Relaxed structures: CoGe

Films of CoGe with (001) faces were cut to different thicknesses. Each has the bulk's composition, and bare surfaces. The in-plane lattice was held at the bulk's, and all atoms relaxed.

The (001) surface of CoGe (P213), 4.6 Å film, relaxed in PBEsol (GPAW):
8
Lattice="4.5755 0 0 0 4.5755 0 0 0 16.3067" pbc="T T F"
Ge 3.797 2.906 6.647
Co 3.007 0.632 6.848
Ge 0.744 0.69 7.195
Co 1.603 2.984 7.491
Co 3.891 3.88 8.816
Ge 3.032 1.598 9.112
Co 0.719 1.656 9.459
Ge 1.509 3.957 9.66

The (001) surface of CoGe (P213), 6.9 Å film, relaxed in PBEsol (GPAW):
12
Lattice="4.5755 0 0 0 4.5755 0 0 0 18.5945" pbc="T T F"
Ge 3.73 2.959 6.578
Co 2.953 0.653 6.779
Ge 0.693 0.702 7.198
Co 1.546 2.939 7.547
Co 3.943 3.927 8.831
Ge 3.025 1.625 8.919
Ge 1.55 3.913 9.675
Co 0.633 1.639 9.763
Co 3.029 0.652 11.047
Ge 3.882 2.989 11.396
Co 1.622 2.94 11.815
Ge 0.845 0.671 12.017

The (001) surface of CoGe (P213), 9.2 Å film, relaxed in PBEsol (GPAW):
16
Lattice="4.5755 0 0 0 4.5755 0 0 0 20.8822" pbc="T T F"
Ge 3.763 2.879 6.564
Co 2.991 0.568 6.77
Ge 0.731 0.631 7.186
Co 1.587 2.869 7.552
Co 3.956 3.861 8.811
Ge 3.05 1.539 8.896
Ge 1.569 3.861 9.681
Co 0.653 1.647 9.796
Co 2.941 0.64 11.087
Ge 3.857 3.003 11.202
Ge 0.762 0.749 11.986
Co 1.669 3.003 12.071
Co 3.875 3.995 13.331
Ge 3.019 1.657 13.696
Co 0.704 1.719 14.112
Ge 1.476 3.984 14.318
